Relaxed structures: Ru2CoPtAl4

One point defect at a time was put into Ru2CoPtAl4: Ru vacancy; Al-on-Ru antisite. The perfect cell has 32 atoms. Its lattice was held, and the atoms relaxed.

Ru2CoPtAl4 (Cmmm), spin-polarized, relaxed in PBEsol:
{"group": "Cmmm", "cell": {"a": 5.921, "b": 11.708, "c": 2.992}, "sites": [["Al", "8p", 0.2372, 0.3722, 0], ["Co", "2c", 0, 0.5, 0.5], ["Pt", "2d", 0, 0, 0.5], ["Ru", "4j", 0, 0.247, 0.5]]}

A neutral Ru vacancy in Ru2CoPtAl4 (Cmmm), 32-atom cell, spin-polarized, relaxed in r2SCAN:
31
Lattice="2.9788 -5.8498 3.0056 2.9788 5.8498 3.0056 -5.9576 0 6.0111" pbc="T T T"
Pt 0.015 0.002 1.478
Al 1.567 -1.49 3.002
Al 1.568 1.501 2.999
Ru 2.994 -2.957 4.508
Ru 0 -2.897 4.508
Co -2.994 0.002 4.521
Pt 0 -0.011 4.508
Co 2.994 0.002 4.496
Ru 0 2.898 4.508
Ru 2.979 2.956 4.495
Al -1.416 -4.362 6.016
Al 1.424 -4.366 6.019
Al -4.397 -1.505 6.006
Al -1.567 -1.49 6.015
Al 1.569 -1.479 6.018
Al 4.391 -1.49 6.013
Al -4.375 1.51 6.027
Al -1.568 1.501 6.018
Al 1.554 1.483 6.003
Al 4.395 1.488 6.006
Al -1.412 4.359 6.009
Al 1.41 4.371 6.004
Ru -2.979 -2.965 7.514
Ru -0.001 -2.894 7.527
Co -2.979 -0.01 7.514
Pt -0.015 0.002 7.539
Co 2.979 0.022 7.514
Ru -0.015 2.893 7.515
Al -1.56 -1.505 9.022
Al -1.582 1.51 9.001
Pt 0 -0.04 10.519

A neutral Ru vacancy in Ru2CoPtAl4 (Cmmm), 32-atom cell, spin-polarized, relaxed in PBEsol:
31
Lattice="2.9604 -5.854 2.9915 2.9604 5.854 2.9915 -5.9207 0 5.9831" pbc="T T T"
Pt 0.019 0.001 1.474
Al 1.562 -1.49 2.988
Al 1.579 1.517 2.963
Ru 2.971 -2.964 4.487
Ru 0 -2.894 4.487
Co -2.986 -0.001 4.506
Pt 0 -0.006 4.487
Co 2.986 -0.001 4.469
Ru 0 2.891 4.487
Ru 2.961 2.965 4.481
Al -1.406 -4.364 5.986
Al 1.412 -4.37 5.991
Al -1.562 -1.49 5.987
Al 1.564 -1.48 5.99
Al 4.38 -1.509 5.972
Al -4.329 1.527 6.023
Al -1.579 1.517 6.011
Al 1.549 1.484 5.975
Al 4.366 1.49 5.98
Al -1.42 4.345 5.994
Al 1.396 4.374 5.976
Ru -2.96 -2.97 7.479
Ru -0.001 -2.889 7.485
Co -2.96 -0.024 7.479
Pt -0.019 0.001 7.501
Co 2.96 0.015 7.479
Ru -0.011 2.89 7.479
Al -1.592 1.527 8.935
Al -1.536 -1.519 8.992
Al -1.424 4.335 8.957
Pt 0 -0.014 10.47

A neutral Al-on-Ru antisite in Ru2CoPtAl4 (Cmmm), 32-atom cell, spin-polarized, relaxed in r2SCAN (doubtful: the result may have an error that comes from the set-up or the analysis):
32
Lattice="2.9788 -5.8498 3.0056 2.9788 5.8498 3.0056 -5.9576 0 6.0111" pbc="T T T"
Pt 0.007 0.007 1.508
Al 1.563 -1.513 3.007
Al 1.517 1.432 3.075
Ru 2.983 2.96 4.433
Ru 3.074 -2.953 4.506
Ru 0 -2.899 4.508
Co -2.982 -0.002 4.506
Pt 0 -0.039 4.508
Co 2.982 -0.002 4.511
Ru 0 2.889 4.508
Al -1.517 1.432 5.942
Al -1.338 4.435 5.93
Al -1.42 -4.35 6.008
Al 1.421 -4.349 6.014
Al -1.563 -1.513 6.009
Al 1.563 -1.499 6.012
Al 1.558 1.501 6.008
Al 4.399 1.5 6.014
Al 1.416 4.351 6.01
Al -4.312 -1.428 6.094
Al 4.316 -1.414 6.092
Ru -2.979 -2.985 7.514
Pt -0.007 0.007 7.509
Co 2.979 0.049 7.514
Co -2.979 0.078 7.514
Ru -0.095 2.897 7.516
Al -2.979 2.994 7.514
Ru -0.004 -2.89 7.589
Al -1.466 -4.422 8.948
Al -1.645 -1.428 8.934
Al -1.513 1.428 9.085
Pt 0 -0.125 10.519

A neutral Al-on-Ru antisite in Ru2CoPtAl4 (Cmmm), 32-atom cell, spin-polarized, relaxed in PBEsol (doubtful: the result may have an error that comes from the set-up or the analysis):
32
Lattice="2.9604 -5.854 2.9915 2.9604 5.854 2.9915 -5.9207 0 5.9831" pbc="T T T"
Pt 0.01 0.009 1.506
Al 1.557 -1.516 2.995
Al 1.52 1.431 3.059
Ru 2.964 2.97 4.413
Ru 3.063 -2.96 4.487
Ru 0 -2.897 4.487
Co -2.966 -0.005 4.482
Pt 0 -0.04 4.487
Co 2.966 -0.005 4.493
Ru 0 2.882 4.487
Al -4.409 1.429 5.917
Al -1.52 1.431 5.915
Al -1.331 4.441 5.9
Al -1.411 -4.352 5.98
Al 1.408 -4.351 5.986
Al -1.557 -1.516 5.98
Al 1.555 -1.504 5.982
Al 1.552 1.503 5.98
Al 4.371 1.502 5.986
Al 1.406 4.35 5.984
Al -4.285 -1.427 6.067
Al 4.291 -1.413 6.066
Ru -2.96 -2.994 7.479
Pt -0.01 0.009 7.468
Co -2.96 0.07 7.479
Co 2.96 0.05 7.479
Ru -0.103 2.894 7.48
Al -2.96 3.006 7.479
Ru -0.004 -2.884 7.554
Al -1.636 -1.427 8.891
Al -1.512 1.429 9.041
Pt 0 -0.115 10.47
